Relaxed structures: Hf4Zr2FeAs2

In Hf4Zr2FeAs2, every Hf atom was replaced by Sc, Ti or Nb. Each began in the structure of Hf4Zr2FeAs2, and the atoms and the lattice relaxed within its symmetry.

Zr2Sc4FeAs2 (Amm2), relaxed in PBEsol:
{"group": "Amm2", "cell": {"a": 3.636, "b": 12.696, "c": 7.395}, "sites": [["As", "4e", 0.5, 0.1657, 0.5008], ["Fe", "2a", 0, 0, 0.0023], ["Sc", "2a", 0, 0, 0.4048], ["Sc", "2b", 0.5, 0, 0.7512], ["Sc", "4d", 0, 0.2043, 0.7977], ["Zr", "4e", 0.5, 0.1214, 0.1224]]}

Zr2Ti4FeAs2 (Amm2), relaxed in PBEsol:
{"group": "Amm2", "cell": {"a": 3.326, "b": 12.398, "c": 7.167}, "sites": [["As", "4e", 0.5, 0.1635, 0.5059], ["Fe", "2a", 0, 0, 0.9786], ["Ti", "2a", 0, 0, 0.4197], ["Ti", "2b", 0.5, 0, 0.7461], ["Ti", "4d", 0, 0.2037, 0.7957], ["Zr", "4e", 0.5, 0.1262, 0.1261]]}

Zr2Nb4FeAs2 (Amm2), relaxed in PBEsol:
{"group": "Amm2", "cell": {"a": 3.424, "b": 12.439, "c": 7.165}, "sites": [["As", "4e", 0.5, 0.1664, 0.5028], ["Fe", "2a", 0, 0, 0.9871], ["Nb", "2a", 0, 0, 0.4258], ["Nb", "2b", 0.5, 0, 0.7484], ["Nb", "4d", 0, 0.206, 0.7907], ["Zr", "4e", 0.5, 0.1249, 0.1258]]}

Zr2Ti4FeAs2 (Amm2), held on the lattice of Hf4Zr2FeAs2, relaxed in r2SCAN:
{"group": "Amm2", "cell": {"a": 3.499, "b": 12.947, "c": 7.493}, "sites": [["As", "4e", 0.5, 0.1635, 0.506], ["Fe", "2a", 0, 0, 0.9754], ["Ti", "2a", 0, 0, 0.4204], ["Ti", "2b", 0.5, 0, 0.7541], ["Ti", "4d", 0, 0.2002, 0.7943], ["Zr", "4e", 0.5, 0.1249, 0.1247]]}

Zr2Ti4FeAs2 (Amm2), held on the lattice of Hf4Zr2FeAs2, relaxed in PBEsol:
{"group": "Amm2", "cell": {"a": 3.463, "b": 12.843, "c": 7.429}, "sites": [["As", "4e", 0.5, 0.1635, 0.5057], ["Fe", "2a", 0, 0, 0.9776], ["Ti", "2a", 0, 0, 0.4203], ["Ti", "2b", 0.5, 0, 0.752], ["Ti", "4d", 0, 0.2013, 0.7946], ["Zr", "4e", 0.5, 0.1252, 0.1248]]}
